Relaxed structures: MgTiCu2

The amount of Ta in MgTiCu2 was varied, by putting it in place of one Ti atom in cells of 32 and 16 atoms. In each cell the atoms and the lattice relaxed.

Ta substituting for Ti in MgTiCu2 (P4/mmm), 12.5% Ta, spin-polarized, relaxed in PBE (VASP):
{"group": "I4/mmm", "cell": {"a": 8.767, "c": 12.719}, "sites": [["Cu", "16n", 0, 0.2503, 0.3855], ["Cu", "16n", 0, 0.2515, 0.1165], ["Mg", "4d", 0, 0.5, 0.25], ["Mg", "4e", 0, 0, 0.2509], ["Mg", "8f", 0.25, 0.25, 0.25], ["Ta", "2a", 0, 0, 0], ["Ti", "2b", 0, 0, 0.5], ["Ti", "4c", 0, 0.5, 0], ["Ti", "8h", 0.2493, 0.2493, 0]]}

Ta substituting for Ti in MgTiCu2 (P4/mmm), 25% Ta, spin-polarized, relaxed in PBE (VASP):
{"group": "I4/mmm", "cell": {"a": 6.18, "c": 12.808}, "sites": [["Cu", "16m", 0.2471, 0.2471, 0.1167], ["Mg", "4d", 0, 0.5, 0.25], ["Mg", "4e", 0, 0, 0.2515], ["Ta", "2b", 0, 0, 0.5], ["Ti", "2a", 0, 0, 0], ["Ti", "4c", 0, 0.5, 0]]}
